Crystal record: Ru2PtCuAl4 (C222)

Ru2PtCuAl4 was derived from Ir2PtCuAl4 (C222; itself made from IrCuAl2 by substitution) by replacing Ir by Ru.

The geometry is from r2SCAN (500 eV cutoff) under symmetry constraints. Values from the hybrid HSE12s and PBEsol follow a separate relaxation.

Computing times, on virtual CPUs of a shared AMD EPYC server
Method | k-points | One run
r2SCAN | 9×9×8 | 2.2 min on 1 CPU
PBEsol | 9×9×8 | 88 s on 1 CPU
r2SCAN+SOC | 9×9×8 | 2.9 min on 2 CPUs
HSE12s | 7×7×7 | 1.8 min on 4 CPUs
One run is the wall time to compute the 8-atom cell from scratch, at fixed geometry with those k-points, plus any analysis of its bands, orbitals and charges, which differs between methods.

The resistivity is only the part that phonons cause in a perfect, ordered crystal, by the Boltzmann equation with harmonic phonons and no thermal expansion. In tests, half of 74 compounds measured 1.1 to 2 times r2SCAN's value, or 1.2 to 2.1 times PBEsol's, in part from their defects. A quarter measured more, carbides often several times as much, and a few about a third less than was computed. Spin-orbit coupling is left out, and can matter with Pt: in tests with Ta, W, Re, Ir and Pt, leaving it out put the resistivity 4 to 36% low. The mean over directions is the inverse of the mean conductivity, and is near a polycrystal's value. HSE12s tends to make a metal's bands too wide and its moments too large, so a GGA is often nearer to measurement. HSE12s is a refit of the screened hybrid HSE06, with more exact exchange of half the range.

The crystal is orthorhombic (C222). Its primitive cell in POSCAR format:
Ru2PtCuAl4
1.0
2.5782 -4.0761 0
2.5782 4.0761 0
0 0 5.194
Al Cu Ru Pt
4 1 2 1
Direct
0 0 0.5
0.5 0.5 0.5
0.5 0 0.1837
0 0.5 0.8163
0.5 0.5 0
0 0.5 0.3231
0.5 0 0.6769
0 0 0

At 0 K, r2SCAN finds no imaginary vibration in a supercell of 144 atoms.

Formation energy (eV/atom): r2SCAN gives −0.647, PBEsol gives −0.593
Volume per atom (Å³): r2SCAN gives 13.65, HSE12s gives 13.52, PBEsol gives 13.57
Resistivity from phonons at 300 K (mean over directions), in μΩ cm: r2SCAN gives 35.6, PBEsol gives 35.8
Bulk modulus (GPa): PBEsol gives 189

It has no band gap in r2SCAN. It has none in HSE12s either.